Relaxed structures: TiCrMoN3

In TiCrMoN3 at 6 GPa, every Mo atom was replaced by Ru or W. Each began in the structure of TiCrMoN3, and the atoms and the lattice relaxed at 6 GPa within its symmetry.

TiCrMoN3 (P3m1), at 6 GPa, spin-polarized, relaxed in PBEsol (VASP):
{"group": "P3m1", "cell": {"a": 2.931, "c": 7.273}, "sites": [["Cr", "1a", 0, 0, 0.9851], ["Mo", "1c", "2/3", "1/3", 0.3323], ["N", "1a", 0, 0, 0.5131], ["N", "1b", "1/3", "2/3", 0.1493], ["N", "1c", "2/3", "1/3", 0.8422], ["Ti", "1b", "1/3", "2/3", 0.6781]]}

TiCrRuN3 (P3m1), at 6 GPa, spin-polarized, relaxed in PBEsol (VASP):
{"group": "P3m1", "cell": {"a": 3.035, "c": 6.884}, "sites": [["Cr", "1a", 0, 0, 0.0084], ["N", "1a", 0, 0, 0.4899], ["N", "1b", "1/3", "2/3", 0.1472], ["N", "1c", "2/3", "1/3", 0.8282], ["Ru", "1c", "2/3", "1/3", 0.3622], ["Ti", "1b", "1/3", "2/3", 0.6641]]}

TiCrWN3 (P3m1), at 6 GPa, spin-polarized, relaxed in PBEsol (VASP):
{"group": "P3m1", "cell": {"a": 2.927, "c": 7.348}, "sites": [["Cr", "1a", 0, 0, 0.9782], ["N", "1a", 0, 0, 0.5135], ["N", "1b", "1/3", "2/3", 0.1524], ["N", "1c", "2/3", "1/3", 0.8435], ["Ti", "1b", "1/3", "2/3", 0.6801], ["W", "1c", "2/3", "1/3", 0.3323]]}
